Hexagonal Er3Fe7C2 from first principles

The starting structure is that of Gd3Ni7B2 (Cmcm), with Gd replaced by Er, Ni replaced by Fe, and B replaced by C.

Method
VASP relaxed the atoms and the lattice in PBE, with PBE PAW potentials (C, Fe_pv, Er_3), a 520 eV cutoff, Gaussian smearing of 0.1 eV and 6×6×2 k-points along the computed cell's own vectors. The spins are collinear and spin–orbit coupling is left out, so no moment has an orbital part. An atom's moment is the part within a sphere round it, so the atoms' moments needn't add up to the cell's. In a test, such moments on V to Ni lay typically 0.2 to 0.4 μB from measured ordered moments. In a test, a search of spin orders like the one below ended with antiparallel spins for three in four known antiferromagnets, and with parallel ones for seven in eight ferromagnets.

Computing times, on virtual CPUs of a shared server
Method | k-points | Work | Runs | Total CPU time
PBE (VASP) | 6×6×2 | 1 cell of 24 atoms, relaxed | 4 | 12 h
A total includes any relaxation, mostly from another method's geometry, and further runs for band edges, spin states, other properties or references, whose cells and meshes can differ.

The 4f electrons of Er are frozen in the core, as in Er³⁺, so no computed moment includes theirs. By Hund's rules the free ion has 9 μB, from spin and orbit together, and a crystal's field can lower that. The PBE formation energy is against the pure elements, each relaxed by the same method, and has no fitted corrections. In a test on known compounds, such values lay typically 0.05 eV per atom from measured enthalpies, and over 0.18 in one case of ten. It doesn't show whether the crystal is stable against other compounds.

Structure
The crystal is hexagonal, P63/mmc (No. 194), with a = 5.110 Å, c = 13.882 Å. These and the sites are of the conventional cell, and the computed one has 24 atoms.

Element | Site | Position | Spin moment in PBE, without the 4f electrons of Er (μB)
C | 2d | 2/3, 1/3, 1/4 | −0.06
C | 2b | 0, 0, 1/4 | −0.09
Fe | 12k | 0.3319, 0.1660, 0.1529 | 1.48
Fe | 2a | 0, 0, 0 | 2.23
Er | 4f | 1/3, 2/3, 0.0325 | −0.41
Er | 2c | 1/3, 2/3, 1/4 | −0.32

Results
Net spin moment of the 24-atom cell, without the 4f electrons of Er: PBE gives 19.68 μB
Formation energy: PBE gives −0.146 eV/atom
Volume: PBE gives 13.08 Å³ per atom

In PBE the state given has antiparallel spins that don't cancel, and no gap or one of under 0.1 eV. Its spins started with sizes of 3 μB on Fe. The crystal was first relaxed from a start with parallel spins, and two other patterns of signs were then tried at that geometry. The first state is the one given. The nearest other had antiparallel spins that cancel, and lay 8 meV per atom of Fe above it. So small a difference leaves the true order open. The relaxation kept the symmetry of the atoms and their starting spins. Any distortions of under 0.02 Å were then averaged out. The crystal started in the space group Cmcm and ended in P63/mmc.